Relaxed structures: MnFe9CoPt

The Mn and Co atoms of MnFe9CoPt were arranged in different patterns on the sites that they share. All patterns used one cell of 24 atoms with 4 of these sites, and the atoms and the lattice relaxed.

MnFe9CoPt (P4mm), spin-polarized, relaxed in r2SCAN (VASP):
{"group": "P4mm", "cell": {"a": 4.089, "c": 8.776}, "sites": [["Co", "1a", 0, 0, 0.1689], ["Fe", "1b", 0.5, 0.5, 0.1671], ["Fe", "1b", 0.5, 0.5, 0.4965], ["Fe", "1b", 0.5, 0.5, 0.8376], ["Fe", "2c", 0, 0.5, 0.0108], ["Fe", "2c", 0, 0.5, 0.3243], ["Fe", "2c", 0, 0.5, 0.6647], ["Mn", "1a", 0, 0, 0.495], ["Pt", "1a", 0, 0, 0.8353]]}

MnFe9CoPt (P4mm), spin-polarized, relaxed in PBEsol (VASP):
{"group": "P4mm", "cell": {"a": 3.993, "c": 8.575}, "sites": [["Co", "1b", 0.5, 0.5, 0.1724], ["Fe", "1a", 0, 0, 0.1729], ["Fe", "1a", 0, 0, 0.4949], ["Fe", "1a", 0, 0, 0.8318], ["Fe", "2c", 0, 0.5, 0.0126], ["Fe", "2c", 0, 0.5, 0.3354], ["Fe", "2c", 0, 0.5, 0.6519], ["Mn", "1b", 0.5, 0.5, 0.4955], ["Pt", "1b", 0.5, 0.5, 0.8327]]}

MnFe9CoPt (I4/mmm), I4/mmm order with 100% unlike pairs, spin-polarized, relaxed in PBEsol (VASP):
{"group": "I4/mmm", "cell": {"a": 5.659, "c": 17.162}, "sites": [["Co", "4e", 0, 0, 0.1685], ["Fe", "4c", 0, 0.5, 0], ["Fe", "8f", 0.25, 0.25, 0.25], ["Fe", "8g", 0, 0.5, 0.1694], ["Fe", "16m", 0.2498, 0.2498, 0.4105], ["Mn", "4e", 0, 0, 0.3294], ["Pt", "2a", 0, 0, 0], ["Pt", "2b", 0, 0, 0.5]]}

MnFe9CoPt (I4/mmm), I4/mmm order with 0% unlike pairs, spin-polarized, relaxed in r2SCAN (VASP):
{"group": "I4/mmm", "cell": {"a": 5.822, "c": 17.343}, "sites": [["Co", "4e", 0, 0, 0.0837], ["Fe", "4d", 0, 0.5, 0.25], ["Fe", "8g", 0, 0.5, 0.0826], ["Fe", "8h", 0.2392, 0.2392, 0], ["Fe", "16m", 0.2452, 0.2452, 0.1629], ["Mn", "4e", 0, 0, 0.4218], ["Pt", "4e", 0, 0, 0.2533]]}

MnFe9CoPt (I4/mmm), I4/mmm order with 0% unlike pairs, spin-polarized, relaxed in PBEsol (VASP):
{"group": "I4/mmm", "cell": {"a": 5.653, "c": 17.128}, "sites": [["Co", "4e", 0, 0, 0.0806], ["Fe", "4d", 0, 0.5, 0.25], ["Fe", "8g", 0, 0.5, 0.0806], ["Fe", "8h", 0.249, 0.249, 0.5], ["Fe", "16m", 0.2491, 0.2491, 0.3401], ["Mn", "4e", 0, 0, 0.4194], ["Pt", "4e", 0, 0, 0.2493]]}
